Relaxed structures: B2AsSb

One point defect at a time was put into B2AsSb: B vacancy (next to 3 As and 1 Sb); As vacancy; Sb vacancy. The perfect cell has 28 atoms. Its lattice was held, and the atoms relaxed.

A neutral B vacancy (next to 3 As and 1 Sb) in B2AsSb (R3m), 28-atom cell, relaxed in PBEsol (VASP):
{"group": "R3", "cell": {"a": 9.381, "c": 17.405}, "sites": [["As", "3a", 0, 0, 0.3755], ["As", "9b", 0.0501, 0.8025, 0.0375], ["As", "9b", 0.1416, 0.4333, 0.3776], ["B", "3a", 0, 0, 0.4926], ["B", "9b", 0.0391, 0.8061, 0.673], ["B", "9b", 0.047, 0.8099, 0.1564], ["B", "9b", 0.1442, 0.4325, 0.0057], ["B", "9b", 0.1458, 0.4322, 0.4975], ["Sb", "3a", 0, 0, 0.8887], ["Sb", "9b", 0.0458, 0.8088, 0.5412], ["Sb", "9b", 0.1434, 0.4307, 0.8738]]}

A neutral As vacancy in B2AsSb (R3m), 28-atom cell, spin-polarized, relaxed in PBEsol (VASP):
{"group": "R3", "cell": {"a": 9.381, "c": 17.405}, "sites": [["As", "9b", 0.0453, 0.809, 0.7584], ["As", "9b", 0.1412, 0.4324, 0.0906], ["B", "3a", 0, 0, 0.2039], ["B", "3a", 0, 0, 0.7206], ["B", "9b", 0.0429, 0.8072, 0.3851], ["B", "9b", 0.0468, 0.8096, 0.8766], ["B", "9b", 0.117, 0.3953, 0.7183], ["B", "9b", 0.1427, 0.4306, 0.2086], ["Sb", "3a", 0, 0, 0.5903], ["Sb", "9b", 0.0481, 0.8121, 0.2524], ["Sb", "9b", 0.1435, 0.4295, 0.5915]]}

A neutral Sb vacancy in B2AsSb (R3m), 28-atom cell, spin-polarized, relaxed in PBEsol (VASP):
{"group": "R3", "cell": {"a": 9.381, "c": 17.405}, "sites": [["As", "3a", 0, 0, 0.9471], ["As", "9b", 0.0483, 0.8123, 0.6144], ["As", "9b", 0.1473, 0.4339, 0.9468], ["B", "3a", 0, 0, 0.0657], ["B", "3a", 0, 0, 0.5859], ["B", "9b", 0.0491, 0.809, 0.242], ["B", "9b", 0.0561, 0.8143, 0.733], ["B", "9b", 0.1415, 0.4267, 0.5772], ["B", "9b", 0.1606, 0.4524, 0.0637], ["Sb", "9b", 0.056, 0.8078, 0.112], ["Sb", "9b", 0.1436, 0.4182, 0.446]]}
